Relaxed structures: ZrSSe

A uniaxial stress strained ZrSSe along [010]. Positive strain is tensile. Indices refer to the conventional cell of the ordered crystal (C2/m). On the hexagonal axes of the simpler crystal in which S and Se aren't told apart, [010] is of the type <11-20>. The atoms and the rest of the lattice relaxed, so that the only stress is the imposed one.

ZrSSe (C2/m), -0.75% uniaxial strain along [010], relaxed in PBE+D3(BJ):
{"group": "C2/m", "cell": {"a": 13.377, "b": 3.662, "c": 6.385, "beta": 117.84}, "sites": [["S", "4i", 0.1277, 0.5, 0.2961], ["Se", "4i", 0.113, 0, 0.7844], ["Zr", "4i", 0.2484, 0, 0.253]]}

ZrSSe (C2/m), +0.75% uniaxial strain along [010], relaxed in PBE+D3(BJ):
{"group": "C2/m", "cell": {"a": 13.313, "b": 3.717, "c": 6.366, "beta": 117.57}, "sites": [["S", "4i", 0.1284, 0.5, 0.2964], ["Se", "4i", 0.1134, 0, 0.785], ["Zr", "4i", 0.2485, 0, 0.2532]]}

ZrSSe (C2/m), +1.5% uniaxial strain along [010], relaxed in PBE+D3(BJ):
{"group": "C2/m", "cell": {"a": 13.279, "b": 3.745, "c": 6.357, "beta": 117.42}, "sites": [["S", "4i", 0.1287, 0.5, 0.2966], ["Se", "4i", 0.1136, 0, 0.7854], ["Zr", "4i", 0.2485, 0, 0.2534]]}

ZrSSe (C2/m), +1.5% uniaxial strain along [010], other dimensions held, relaxed in PBE+D3(BJ):
{"group": "C2/m", "cell": {"a": 13.346, "b": 3.745, "c": 6.376, "beta": 117.71}, "sites": [["S", "4i", 0.1292, 0.5, 0.2959], ["Se", "4i", 0.1142, 0, 0.7846], ["Zr", "4i", 0.2485, 0, 0.2533]]}
